Crystal record: PdNi3Ge2 (P4mm)

PdNi3Ge2 was modelled from PtNi3Ge2 (P4mm) by replacing Pt by Pd.

Structure relaxed by r2SCAN in our DFT code. Relaxed separately: PBEsol (our DFT code).

Computing times, on virtual CPUs of a shared AMD EPYC server
Method | k-points | One run
r2SCAN (our DFT code) | 10×10×6 | 62 s on 1 CPU
PBEsol (our DFT code) | 10×10×6 | 50 s on 1 CPU
mBEEF (VASP) | 10×10×6 | not given
rSCAN (VASP) | 10×10×6 | not given
HSE06 (our DFT code) | 8×8×5 | 54 s on 4 CPUs
HISS (our DFT code) | 8×8×5 | 55 s on 4 CPUs
One run is the wall time to compute the 6-atom cell from scratch, at fixed geometry with those k-points, plus any analysis of its bands, orbitals and charges, which differs between methods.

The properties listed below are for a state with no moment on Ni. The plasma energy is the unscreened one, from the bands' slopes on the Fermi surface, which was sampled on a fine grid of its own, and not on the k-mesh. It is not the plasmon's energy, which is shifted by transitions between bands. Among metals that have been measured, Drude fits to optical data mostly come within 10% of such values for simple and noble metals. They are up to about 40% lower for transition metals and their compounds, and lower still for strongly correlated ones. The mean over directions is a root mean square. The product ρλ of resistivity and mean free path follows from the Fermi surface alone, which was sampled on a fine grid of its own, and not on the k-mesh. It assumes one mean free path λ for all electrons, and gives neither ρ nor λ by itself. The smaller it is, the less resistivity a thin film's or wire's surfaces add. As a guide to real films it is rough: among metals that have been measured, fits to resistivity against thickness match it for some, and are larger for most, at times tenfold. The mean over directions is a harmonic one.

Property | Method and value
Formation energy (eV/atom) | r2SCAN gives −0.312, PBEsol gives −0.389
Volume per atom (Å³) | r2SCAN gives 12.86, PBEsol gives 12.69
Drude plasma energy (mean over directions), in eV | r2SCAN gives 3.21, PBEsol gives 3.14
Resistivity times mean free path, ρλ (mean over directions), in 10⁻¹⁶ Ω m² | r2SCAN gives 27.0, PBEsol gives 27.4

It has no band gap in r2SCAN. It has none in HSE06 or HISS either.

At 0 K, PBEsol finds no imaginary vibration in a supercell of 192 atoms.

Tetragonal, P4mm (No. 99), with a = 3.557 Å, c = 6.100 Å
Ni 1a (0, 0, 0.002), 2c (0, 1/2, 0.351)
Ge 1a (0, 0, 0.611), 1b (1/2, 1/2, 0.104)
Pd 1b (1/2, 1/2, 0.713)